Relaxed structures: La6CN2

Films of La6CN2 with (110) faces were cut to different thicknesses. Each has the bulk's composition, and bare surfaces. Indices refer to the conventional cell of the ordered crystal (P-1). The in-plane lattice was held at the bulk's, and all atoms relaxed.

The (110) surface of La6CN2 (P-1), 6.2 Å film, relaxed in PBEsol:
18
Lattice="8.5804 -0.1078 0 -1.9702 8.7631 0 0 0 17.7873" pbc="T T F"
La 7.855 0.395 6.501
La 1.542 3.416 6.504
La 3.73 6.275 6.536
C 1.39 1.185 7.395
N 3.618 4.095 7.39
N 5.802 6.952 7.354
La 3.878 1.617 8.1
La 6.048 4.513 8.113
La -0.372 7.432 8.095
La 0.55 1.798 9.688
La 2.83 4.746 9.692
La 4.991 7.557 9.675
C 3.038 2.23 10.392
N 5.237 5.118 10.433
N -1.16 8.083 10.397
La 2.886 -0.001 11.283
La 5.153 2.912 11.286
La -1.272 5.903 11.251

The (110) surface of La6CN2 (P-1), 9.3 Å film, relaxed in PBEsol:
27
Lattice="8.5804 -0.1078 0 -1.9702 8.7631 0 0 0 20.8954" pbc="T T F"
La 7.081 0.997 7.059
La 0.756 4.013 7.07
La 2.947 6.878 7.136
C 0.726 1.689 7.637
N 5.138 7.471 7.635
N 2.95 4.605 7.655
La 3.274 2.077 7.977
La -0.959 7.902 8.018
La 5.416 4.96 8.06
La 0.457 1.908 10.191
La 2.671 4.811 10.225
La 4.886 7.663 10.199
C 2.952 2.276 10.448
N -1.229 8.158 10.419
N 5.163 5.158 10.476
La 5.447 2.645 10.704
La -0.952 5.653 10.696
La 1.263 8.506 10.67
La -1.482 8.356 12.835
La 2.63 2.476 12.918
La 4.893 5.414 12.878
N 0.984 8.711 13.241
C 5.178 2.864 13.258
N -1.204 5.846 13.261
La 5.148 0.54 13.826
La 7.403 3.448 13.836
La 0.987 6.438 13.76

The (110) surface of La6CN2 (P-1), 12.4 Å film, relaxed in PBEsol:
36
Lattice="8.5804 -0.1078 0 -1.9702 8.7631 0 0 0 24.0035" pbc="T T F"
La 7.262 0.841 6.775
La 0.92 3.884 6.79
La 3.115 6.737 6.863
C 0.833 1.606 7.516
N 3.067 4.507 7.52
N 5.264 7.355 7.504
La 3.379 1.996 8.073
La 5.535 4.878 8.141
La -0.865 7.816 8.124
La 0.301 1.988 9.966
La 2.556 4.923 9.985
La 4.738 7.749 9.979
C 2.767 2.406 10.459
N 4.999 5.298 10.504
N -1.406 8.279 10.475
La 5.198 2.864 11.063
La -1.214 5.855 11.094
La 0.984 8.697 11.088
La 2.182 2.827 12.941
La 4.426 5.757 12.916
La -1.956 8.707 12.91
N 2.382 0.394 13.5
C 4.613 3.285 13.544
N 6.816 6.176 13.529
La 4.824 0.768 14.019
La 7.079 3.703 14.038
La 0.672 6.706 14.024
La 1.845 0.813 15.863
La 4.002 3.695 15.93
La 6.275 6.638 15.879
N 4.313 1.185 16.484
C 6.547 4.085 16.487
N 0.146 7.099 16.499
La 2.295 7.718 17.14
La 6.46 1.807 17.213
La 0.119 4.85 17.228
